Monoclinic In8As5Sb3 from first principles

This crystal was derived from In8P5Sb3 (Pm; itself made from InP by substitution) by replacing P by As.

Structure relaxed by PBE in the program VASP. Relaxed separately: the machine-learned potential PET-MAD-S 1.6.

Computing times, on virtual CPUs of a shared server
Method | k-points | One run
PBE (VASP) | 3×6×2 | 3.7 min on 8 CPUs
PET-MAD-S 1.6 | n/a | under 1 s on 1 CPU
One run is the wall time to compute the 16-atom cell from scratch, at fixed geometry with those k-points, plus any analysis of its bands, orbitals and charges, which differs between methods.

The crystal is monoclinic (Pm). Its primitive cell in extended XYZ format, in Å:
16
Lattice="9.0126 0 0.0045 0 4.4986 0 0.0065 0 12.6889" pbc="T T T"
As 2.295 0 4.817
As 9.015 2.249 7.934
As 4.517 2.249 7.932
As 6.716 0 11.05
As 4.497 2.249 1.589
In 8.918 0 12.576
In 4.578 0 0.057
In 6.666 2.249 3.133
In 2.351 2.249 3.267
In 4.441 0 6.442
In 0.094 0 6.404
In 2.27 2.249 9.377
In 6.748 2.249 9.499
Sb 6.748 0 4.818
Sb 2.287 0 11.063
Sb 0.013 2.249 1.589

At 0 K, PET-MAD-S 1.6 finds no imaginary vibration in a supercell of 32 atoms.

Formation energy (eV/atom): PBE gives −0.175, PET-MAD-S 1.6 gives −0.305
Volume per atom (Å³): PBE gives 32.15, PET-MAD-S 1.6 gives 30.77
Bulk modulus (GPa): PET-MAD-S 1.6 gives 50

It has no band gap in PBE.